Relaxed structures: Ti2VSSe5

Shear strain was applied to Ti2VSSe5 between [11-20] and [1-100]. The strain is the decrease of the right angle between them, in hundredths of a radian. Only the atoms relaxed in the strained cells.

Ti2VSSe5 (P3m1), spin-polarized, relaxed in rev-vdW-DF2 (VASP):
{"group": "P3m1", "cell": {"a": 3.447, "c": 17.876}, "sites": [["S", "1b", "1/3", "2/3", 0.7478], ["Se", "1b", "1/3", "2/3", 0.083], ["Se", "1b", "1/3", "2/3", 0.4236], ["Se", "1c", "2/3", "1/3", 0.2467], ["Se", "1c", "2/3", "1/3", 0.5874], ["Se", "1c", "2/3", "1/3", 0.9062], ["Ti", "1a", 0, 0, 0.3352], ["Ti", "1a", 0, 0, 0.9947], ["V", "1a", 0, 0, 0.6754]]}

Ti2VSSe5 (P3m1), +1.5% shear strain between [11-20] and [1-100], spin-polarized, relaxed in rev-vdW-DF2 (VASP):
9
Lattice="1.7461 2.9985 0 1.7013 -2.9726 0 0 0 -17.876" pbc="T T T"
Ti 3.446 0.026 -17.781
Se 1.724 1.008 -16.199
S 1.722 -0.982 -13.368
V 0 0 -12.073
Se 1.728 1.008 -10.501
Se 1.723 -0.982 -7.572
Ti 0 0 -5.992
Se 1.725 1.008 -4.41
Se 1.722 -0.982 -1.484

Ti2VSSe5 (P3m1), +3% shear strain between [11-20] and [1-100], spin-polarized, relaxed in rev-vdW-DF2 (VASP):
9
Lattice="1.7685 3.0114 0 1.6789 -2.9597 0 0 0 -17.876" pbc="T T T"
Ti 3.445 0.051 -17.78
Se 1.724 1.021 -16.198
S 1.722 -0.97 -13.367
V 1.679 -2.959 -12.073
Se 1.734 1.021 -10.501
Se 1.721 -0.969 -7.573
Ti 0.001 0.001 -5.993
Se 1.725 1.021 -4.411
Se 1.719 -0.97 -1.483

Ti2VSSe5 (P3m1), +4.5% shear strain between [11-20] and [1-100], spin-polarized, relaxed in rev-vdW-DF2 (VASP):
9
Lattice="1.7909 3.0244 0 1.6565 -2.9468 0 0 0 -17.876" pbc="T T T"
Ti 3.443 0.077 -17.779
Se 1.722 1.034 -16.198
S 1.722 -0.957 -13.367
V 0.001 0.001 -12.075
Se 1.74 1.034 -10.502
Se 1.72 -0.956 -7.573
Ti 1.656 -2.946 -5.993
Se 1.726 1.035 -4.411
Se 1.716 -0.957 -1.483
